Relaxed structures: SnSiGe2

In SnSiGe2, one Sn atom in 7 was replaced by Ga or In. All runs used one cell of 28 atoms, in which the atoms and the lattice relaxed.

Ga substituting for Sn in SnSiGe2 (R3m), 1 in 7, relaxed in PBEsol (GPAW):
{"group": "R3", "cell": {"a": 10.794, "c": 20.3}, "sites": [["Ga", "3a", 0, 0, 0.0033], ["Ge", "3a", 0, 0, 0.125], ["Ge", "3a", 0, 0, 0.6177], ["Ge", "9b", 0.0473, 0.238, 0.7972], ["Ge", "9b", 0.0485, 0.2384, 0.2843], ["Ge", "9b", 0.1422, 0.7145, 0.1312], ["Ge", "9b", 0.1547, 0.7102, 0.6193], ["Si", "3a", 0, 0, 0.5], ["Si", "9b", 0.0466, 0.2353, 0.1664], ["Si", "9b", 0.1432, 0.7138, 0.5015], ["Sn", "9b", 0.0526, 0.242, 0.6671], ["Sn", "9b", 0.1402, 0.7155, 0.001]]}

In substituting for Sn in SnSiGe2 (R3m), 1 in 7, relaxed in PBEsol (GPAW):
{"group": "R3", "cell": {"a": 10.841, "c": 20.428}, "sites": [["Ge", "3a", 0, 0, 0.3827], ["Ge", "3a", 0, 0, 0.8686], ["Ge", "9b", 0.0464, 0.8134, 0.0496], ["Ge", "9b", 0.0488, 0.8099, 0.5366], ["Ge", "9b", 0.1409, 0.4271, 0.3817], ["Ge", "9b", 0.1433, 0.4283, 0.8692], ["In", "3a", 0, 0, 0.9955], ["Si", "3a", 0, 0, 0.5004], ["Si", "9b", 0.0483, 0.8089, 0.1664], ["Si", "9b", 0.1435, 0.4297, 0.4989], ["Sn", "9b", 0.0472, 0.8075, 0.6663], ["Sn", "9b", 0.1449, 0.4271, 0.9989]]}
